Relaxed structures: CuGeO3

The amount of Ru in CuGeO3 was varied, by putting it in place of one Ge atom in cells of 40 and 20 atoms. In each cell the atoms and the lattice relaxed.

Ru substituting for Ge in CuGeO3 (Pmma), 12.5% Ru, spin-polarized, not the ground state, relaxed in r2SCAN+rVV10 (our DFT code):
{"group": "Amm2", "cell": {"a": 8.173, "b": 11.781, "c": 9.683}, "sites": [["Cu", "8f", 0.2473, 0.1259, 0.8773], ["Cu", "8f", 0.2544, 0.1253, 0.3763], ["Ge", "2a", 0, 0, 0.0956], ["Ge", "2a", 0, 0, 0.5916], ["Ge", "2b", 0.5, 0, 0.1584], ["Ge", "4d", 0, 0.2495, 0.5936], ["Ge", "4e", 0.5, 0.2497, 0.6529], ["O", "4c", 0.1734, 0, 0.9904], ["O", "4c", 0.1754, 0, 0.4888], ["O", "4c", 0.3106, 0, 0.7637], ["O", "4c", 0.3262, 0, 0.2627], ["O", "4d", 0, 0.1244, 0.696], ["O", "4d", 0, 0.1258, 0.1969], ["O", "4e", 0.5, 0.1233, 0.0532], ["O", "4e", 0.5, 0.1292, 0.5403], ["O", "8f", 0.1734, 0.2489, 0.4884], ["O", "8f", 0.3277, 0.2485, 0.7611], ["Ru", "2b", 0.5, 0, 0.6655]]}

Ru substituting for Ge in CuGeO3 (Pmma), 12.5% Ru, spin-polarized, not the ground state, relaxed in rVV10 (our DFT code) (doubtful):
{"group": "Amm2", "cell": {"a": 8.33, "b": 12.078, "c": 9.843}, "sites": [["Cu", "8f", 0.2479, 0.1254, 0.8756], ["Cu", "8f", 0.2517, 0.1247, 0.3762], ["Ge", "2a", 0, 0, 0.0909], ["Ge", "2a", 0, 0, 0.5912], ["Ge", "2b", 0.5, 0, 0.1607], ["Ge", "4d", 0, 0.2495, 0.5919], ["Ge", "4e", 0.5, 0.2481, 0.1569], ["O", "4c", 0.1748, 0, 0.9855], ["O", "4c", 0.1782, 0, 0.4908], ["O", "4c", 0.3167, 0, 0.762], ["O", "4c", 0.3239, 0, 0.2632], ["O", "4d", 0, 0.1245, 0.6956], ["O", "4d", 0, 0.1247, 0.1938], ["O", "4e", 0.5, 0.1227, 0.0552], ["O", "4e", 0.5, 0.1323, 0.5448], ["O", "8f", 0.175, 0.249, 0.4878], ["O", "8f", 0.3263, 0.2494, 0.7643], ["Ru", "2b", 0.5, 0, 0.6621]]}

Ru substituting for Ge in CuGeO3 (Pmma), 25% Ru, spin-polarized, not the ground state, relaxed in r2SCAN+rVV10 (our DFT code) (doubtful):
{"group": "Amm2", "cell": {"a": 8.18, "b": 5.911, "c": 9.655}, "sites": [["Cu", "8f", 0.2515, 0.2486, 0.2532], ["Ge", "2a", 0, 0, 0.4697], ["Ge", "2a", 0, 0, 0.9699], ["Ge", "2b", 0.5, 0, 0.0251], ["O", "4c", 0.1734, 0, 0.8648], ["O", "4c", 0.1746, 0, 0.3655], ["O", "4c", 0.3117, 0, 0.638], ["O", "4c", 0.3291, 0, 0.1364], ["O", "4d", 0, 0.25, 0.5726], ["O", "4e", 0.5, 0.2422, 0.9142], ["Ru", "2b", 0.5, 0, 0.5394]]}

Ru substituting for Ge in CuGeO3 (Pmma), 25% Ru, spin-polarized, not the ground state, relaxed in rVV10 (our DFT code) (doubtful):
{"group": "Amm2", "cell": {"a": 8.592, "b": 6.028, "c": 9.671}, "sites": [["Cu", "8f", 0.2485, 0.2481, 0.2517], ["Ge", "2a", 0, 0, 0.4662], ["Ge", "2a", 0, 0, 0.9664], ["Ge", "2b", 0.5, 0, 0.0276], ["O", "4c", 0.1702, 0, 0.8602], ["O", "4c", 0.1711, 0, 0.3625], ["O", "4c", 0.3165, 0, 0.6402], ["O", "4c", 0.3325, 0, 0.1403], ["O", "4d", 0, 0.2498, 0.0721], ["O", "4e", 0.5, 0.2478, 0.9168], ["Ru", "2b", 0.5, 0, 0.549]]}

Ru substituting for Ge in CuGeO3 (Pmma), 25% Ru, spin-polarized, not the ground state, relaxed in LDA (VASP) (doubtful):
{"group": "Amm2", "cell": {"a": 7.422, "b": 6.059, "c": 9.676}, "sites": [["Cu", "8f", 0.2542, 0.2496, 0.2517], ["Ge", "2a", 0, 0, 0.4806], ["Ge", "2a", 0, 0, 0.9807], ["Ge", "2b", 0.5, 0, 0.0175], ["O", "4c", 0.1865, 0, 0.8633], ["O", "4c", 0.1966, 0, 0.3738], ["O", "4c", 0.3118, 0, 0.6374], ["O", "4c", 0.3124, 0, 0.1337], ["O", "4d", 0, 0.2498, 0.5825], ["O", "4e", 0.5, 0.2401, 0.9068], ["Ru", "2b", 0.5, 0, 0.5195]]}
